Computed properties of Y3Sc2GaN6 (C2/m)

This crystal was modelled from Y3Sc2InN6 (C2/m; itself made from ScN by substitution) by replacing In by Ga.

Structure relaxed by HSE06 in our DFT code. Also run on that structure: r2SCAN+SOC (our DFT code). Relaxed separately: r2SCAN (our DFT code).

Computing times, on virtual CPUs of a shared AMD EPYC server
Method | k-points | One run
HSE06 (our DFT code) | 6×6×4 | 87 s on 4 CPUs
HSE06 (VASP) | 4×4×3 | not given
r2SCAN (our DFT code) | 6×6×4 | 93 s on 1 CPU
OFR2 (VASP) | 6×6×4 | not given
r2SCAN+SOC (our DFT code) | 6×6×4 | 88 s on 2 CPUs
DD-PBE0 (VASP) | 3×3×2 | not given
One run is the wall time to compute the 12-atom cell from scratch, at fixed geometry with those k-points, plus any analysis of its bands, orbitals and charges, which differs between methods. One run of DD-PBE0 (VASP) leaves out the run for its permittivity. Semilocal runs correct the energies, forces and stresses of HSE06 (VASP) for a coarse k-mesh, and a single run's time leaves them out.

A machine-learned potential finds that this structure, once disturbed, distorts and gains at least 8 meV per atom.

The crystal is monoclinic (C2/m). Its primitive cell in fractional coordinates:
a, b, c = 5.671, 5.671, 6.569 Å; α, β, γ = 106.05°, 106.05°, 49.25°
N 0.6697 0.6697 0.8203
N 0 0 0
N 0.3303 0.3303 0.1797
N 0.6624 0.6624 0.3513
N 0 0 0.5
N 0.3376 0.3376 0.6487
Sc 0.8317 0.8317 0.6592
Sc 0.1683 0.1683 0.3408
Y 0.1651 0.1651 0.823
Y 0.5 0.5 0
Y 0.8349 0.8349 0.177
Ga 0.5 0.5 0.5

At 0 K, PBEsol in our DFT code finds it unstable, with imaginary vibration at the zone centre (down to 176i cm⁻¹).

Property | Method and value
Band gap (eV) | HSE06 gives 1.46, r2SCAN gives 0.88, r2SCAN+SOC gives 0.86
Formation energy (eV/atom) | HSE06 gives −1.513, r2SCAN gives −1.630
Volume per atom (Å³) | HSE06 gives 12.70, r2SCAN gives 12.81
Harmonic-mean hole mass (m_e) | r2SCAN gives 0.43

In HSE06 the gap is nearly direct; the valence edge is mainly N p; the conduction edge is mainly Y d and Sc d. Local-orbital LDA in the program CP2K disagrees on the band gap, giving 0.34 eV. PBEsol in our DFT code disagrees on the band gap, giving 0.38 eV.